Crystal record: FeIr2Ni4Ge (P4/mmm)

The starting structure is that of Ni3Fe (Pm-3m), with 1/3 of the Ni replaced by Ir and 1/2 of the Fe replaced by Ge in one ordered arrangement.

How was it computed?
Structure relaxed by PBE in a DFT program. Relaxed separately: the machine-learned potential MACE-MPA-0.

Computing times, on virtual CPUs of a shared Intel Xeon (Granite Rapids) server
Method | k-points | One run
PBE | 7×7×10 | 2.2 min on 2 CPUs
MACE-MPA-0 | n/a | under 1 s on 1 CPU
One run is the wall time to compute the 8-atom cell from scratch, at fixed geometry with those k-points, plus any analysis of its bands, orbitals and charges, which differs between methods.

The density of states is a broadened average over interpolated bands, and can be 20% or more from the value at the Fermi level itself. Bulk FeIr2Ni4Ge was computed with parallel spins. At its relaxed geometry under PBE, the lower of two antiparallel starts ends about 15 meV per magnetic atom higher, and no other order was tried. The k-mesh alone can make changes of about 3% in the density of states, so its trend here is hardly resolved.

Where are the atoms?
The crystal is tetragonal, P4/mmm (No. 123), with a = 5.138 Å, c = 3.762 Å. Its sites are Fe 1a (0, 0, 0); Ni 4k (0.244, 0.244, 1/2); Ge 1c (1/2, 1/2, 0); Ir 2f (0, 1/2, 0).

What does the calculation predict?
Formation energy (eV/atom): PBE gives −0.116, MACE-MPA-0 gives −0.110
Spin moment per atom (μB): PBE gives 0.70
Volume per atom (Å³): PBE gives 12.41, MACE-MPA-0 gives 12.36
Bulk modulus (GPa): PBE gives 217, MACE-MPA-0 gives 221
Density of states at E_F (states/eV per atom): PBE gives 0.81
Shear modulus (GPa): PBE gives 92, MACE-MPA-0 gives 89
Highest phonon at Γ (cm⁻¹): PBE gives 263, MACE-MPA-0 gives 240

It has no band gap in PBE, and the states at the Fermi level are mainly Ni d and Ir d.

What is known of its stability?
At 0 K, PBE finds no imaginary vibration at the zone centre.